Orthorhombic Pb3Zr2TiO9 from first principles

The starting structure is that of PbZrO3 (Amm2), with 1/3 of the Zr replaced by Ti in one ordered arrangement.

How was it computed?
We optimised the atoms and lattice with plane-wave PBE in GPAW, keeping the symmetry. We then ran LAK (VASP) on the result. For comparison we relaxed it with the machine-learned potential SevenNet-l3i5+D3(BJ).

Computing times, on virtual CPUs of a shared server
Method | k-points | One run
PBE (GPAW) | 6×5×5 | 11 min on 8 CPUs
LAK (VASP) | 6×5×5 | not given
SevenNet-l3i5+D3(BJ) | n/a | 1.3 s on 1 CPU
One run is the wall time to compute the 15-atom cell from scratch, at fixed geometry with those k-points, plus any analysis of its bands, orbitals and charges, which differs between methods.

A machine-learned potential finds that this structure, once disturbed, distorts and gains at least 13 meV per atom. Spin-orbit coupling is left out of the properties listed below, though the crystal holds Pb.

Where are the atoms?
data_Pb3Zr2TiO9
_symmetry_space_group_name_H-M 'Amm2'
_symmetry_Int_Tables_number 38
_cell_length_a 4.093
_cell_length_b 5.819
_cell_length_c 17.926
_cell_angle_alpha 90
_cell_angle_beta 90
_cell_angle_gamma 90
loop_
_atom_site_label
_atom_site_fract_x
_atom_site_fract_y
_atom_site_fract_z
O1 0.5 0.2648 0.0942
O2 0 0 0.185
O3 0.5 0.2371 0.2658
O4 0 0 0.8577
O5 0.5 0.25 0.4355
O6 0 0 0.5142
Ti1 0.5 0 0.4999
Zr1 0.5 0 0.1673
Zr2 0.5 0 0.8372
Pb1 0 0 0.3197
Pb2 0 0 0.9908
Pb3 0 0 0.6441

What is known of its stability?
At 0 K, SevenNet-l3i5+D3(BJ) finds it unstable, with imaginary vibration at the zone centre (down to 156i cm⁻¹).

What does the calculation predict?
Band gap (eV): PBE gives 2.69, LAK gives 3.23
Formation energy (eV/atom): PBE gives −2.406, SevenNet-l3i5+D3(BJ) gives −2.429
Volume per atom (Å³): PBE gives 14.23, SevenNet-l3i5+D3(BJ) gives 14.12

In PBE the gap is indirect; the valence edge is mainly O p and Pb s; the conduction edge is mainly Ti d.